Relaxed structures: Ru3IrNiAl5

In Ru3IrNiAl5, every Ir atom was replaced by Rh or Pt. Each began in the structure of Ru3IrNiAl5, and the atoms and the lattice relaxed within its symmetry.

Ru3IrNiAl5 (P4mm), relaxed in OFR2 (VASP):
{"group": "P4mm", "cell": {"a": 2.973, "c": 14.632}, "sites": [["Al", "1a", 0, 0, 0.0039], ["Al", "1a", 0, 0, 0.1967], ["Al", "1a", 0, 0, 0.3956], ["Al", "1a", 0, 0, 0.5971], ["Al", "1a", 0, 0, 0.8068], ["Ir", "1b", 0.5, 0.5, 0.7022], ["Ni", "1b", 0.5, 0.5, 0.0998], ["Ru", "1b", 0.5, 0.5, 0.2929], ["Ru", "1b", 0.5, 0.5, 0.4976], ["Ru", "1b", 0.5, 0.5, 0.9074]]}

Ru3IrNiAl5 (P4mm), relaxed in r2SCAN+rVV10 (our DFT code):
{"group": "P4mm", "cell": {"a": 2.973, "c": 14.626}, "sites": [["Al", "1a", 0, 0, 0.0035], ["Al", "1a", 0, 0, 0.1971], ["Al", "1a", 0, 0, 0.3957], ["Al", "1a", 0, 0, 0.5971], ["Al", "1a", 0, 0, 0.8067], ["Ir", "1b", 0.5, 0.5, 0.7022], ["Ni", "1b", 0.5, 0.5, 0.0998], ["Ru", "1b", 0.5, 0.5, 0.293], ["Ru", "1b", 0.5, 0.5, 0.4977], ["Ru", "1b", 0.5, 0.5, 0.9073]]}

Ru3IrNiAl5 (P4mm), relaxed in HSE06 (our DFT code):
{"group": "P4mm", "cell": {"a": 2.976, "c": 14.586}, "sites": [["Al", "1a", 0, 0, 0.0016], ["Al", "1a", 0, 0, 0.1999], ["Al", "1a", 0, 0, 0.3961], ["Al", "1a", 0, 0, 0.5956], ["Al", "1a", 0, 0, 0.8069], ["Ir", "1b", 0.5, 0.5, 0.7022], ["Ni", "1b", 0.5, 0.5, 0.0998], ["Ru", "1b", 0.5, 0.5, 0.2929], ["Ru", "1b", 0.5, 0.5, 0.4978], ["Ru", "1b", 0.5, 0.5, 0.9072]]}

Ru3RhNiAl5 (P4mm), relaxed in PBEsol (our DFT code):
{"group": "P4mm", "cell": {"a": 2.97, "c": 14.627}, "sites": [["Al", "1a", 0, 0, 0.003], ["Al", "1a", 0, 0, 0.1968], ["Al", "1a", 0, 0, 0.3964], ["Al", "1a", 0, 0, 0.598], ["Al", "1a", 0, 0, 0.8058], ["Ni", "1b", 0.5, 0.5, 0.0996], ["Rh", "1b", 0.5, 0.5, 0.7022], ["Ru", "1b", 0.5, 0.5, 0.2933], ["Ru", "1b", 0.5, 0.5, 0.4984], ["Ru", "1b", 0.5, 0.5, 0.9065]]}

Ru3RhNiAl5 (P4mm), relaxed in r2SCAN+rVV10 (our DFT code):
{"group": "P4mm", "cell": {"a": 2.971, "c": 14.605}, "sites": [["Al", "1a", 0, 0, 0.0029], ["Al", "1a", 0, 0, 0.197], ["Al", "1a", 0, 0, 0.3963], ["Al", "1a", 0, 0, 0.5978], ["Al", "1a", 0, 0, 0.8061], ["Ni", "1b", 0.5, 0.5, 0.0996], ["Rh", "1b", 0.5, 0.5, 0.7022], ["Ru", "1b", 0.5, 0.5, 0.2932], ["Ru", "1b", 0.5, 0.5, 0.4984], ["Ru", "1b", 0.5, 0.5, 0.9066]]}

Ru3RhNiAl5 (P4mm), relaxed in HSE06 (our DFT code):
{"group": "P4mm", "cell": {"a": 2.977, "c": 14.545}, "sites": [["Al", "1a", 0, 0, 0.0007], ["Al", "1a", 0, 0, 0.2001], ["Al", "1a", 0, 0, 0.3968], ["Al", "1a", 0, 0, 0.5962], ["Al", "1a", 0, 0, 0.8063], ["Ni", "1b", 0.5, 0.5, 0.0996], ["Rh", "1b", 0.5, 0.5, 0.7021], ["Ru", "1b", 0.5, 0.5, 0.2933], ["Ru", "1b", 0.5, 0.5, 0.4984], ["Ru", "1b", 0.5, 0.5, 0.9066]]}

Ru3PtNiAl5 (P4mm), relaxed in PBEsol (our DFT code):
{"group": "P4mm", "cell": {"a": 2.997, "c": 14.579}, "sites": [["Al", "1a", 0, 0, 0.0041], ["Al", "1a", 0, 0, 0.1973], ["Al", "1a", 0, 0, 0.395], ["Al", "1a", 0, 0, 0.5915], ["Al", "1a", 0, 0, 0.8121], ["Ni", "1b", 0.5, 0.5, 0.0998], ["Pt", "1b", 0.5, 0.5, 0.7024], ["Ru", "1b", 0.5, 0.5, 0.2928], ["Ru", "1b", 0.5, 0.5, 0.498], ["Ru", "1b", 0.5, 0.5, 0.9071]]}

Ru3PtNiAl5 (P4mm), relaxed in OFR2 (VASP):
{"group": "P4mm", "cell": {"a": 2.998, "c": 14.563}, "sites": [["Al", "1a", 0, 0, 0.0043], ["Al", "1a", 0, 0, 0.1972], ["Al", "1a", 0, 0, 0.3949], ["Al", "1a", 0, 0, 0.5915], ["Al", "1a", 0, 0, 0.8122], ["Ni", "1b", 0.5, 0.5, 0.0997], ["Pt", "1b", 0.5, 0.5, 0.7024], ["Ru", "1b", 0.5, 0.5, 0.2927], ["Ru", "1b", 0.5, 0.5, 0.4979], ["Ru", "1b", 0.5, 0.5, 0.9072]]}

Ru3PtNiAl5 (P4mm), relaxed in r2SCAN+rVV10 (our DFT code):
{"group": "P4mm", "cell": {"a": 2.997, "c": 14.566}, "sites": [["Al", "1a", 0, 0, 0.0041], ["Al", "1a", 0, 0, 0.1975], ["Al", "1a", 0, 0, 0.3949], ["Al", "1a", 0, 0, 0.5912], ["Al", "1a", 0, 0, 0.8123], ["Ni", "1b", 0.5, 0.5, 0.0998], ["Pt", "1b", 0.5, 0.5, 0.7023], ["Ru", "1b", 0.5, 0.5, 0.2928], ["Ru", "1b", 0.5, 0.5, 0.498], ["Ru", "1b", 0.5, 0.5, 0.9071]]}

Ru3PtNiAl5 (P4mm), relaxed in HSE06 (our DFT code):
{"group": "P4mm", "cell": {"a": 2.999, "c": 14.548}, "sites": [["Al", "1a", 0, 0, 0.0036], ["Al", "1a", 0, 0, 0.1995], ["Al", "1a", 0, 0, 0.3946], ["Al", "1a", 0, 0, 0.5893], ["Al", "1a", 0, 0, 0.8132], ["Ni", "1b", 0.5, 0.5, 0.0999], ["Pt", "1b", 0.5, 0.5, 0.7022], ["Ru", "1b", 0.5, 0.5, 0.2929], ["Ru", "1b", 0.5, 0.5, 0.498], ["Ru", "1b", 0.5, 0.5, 0.907]]}
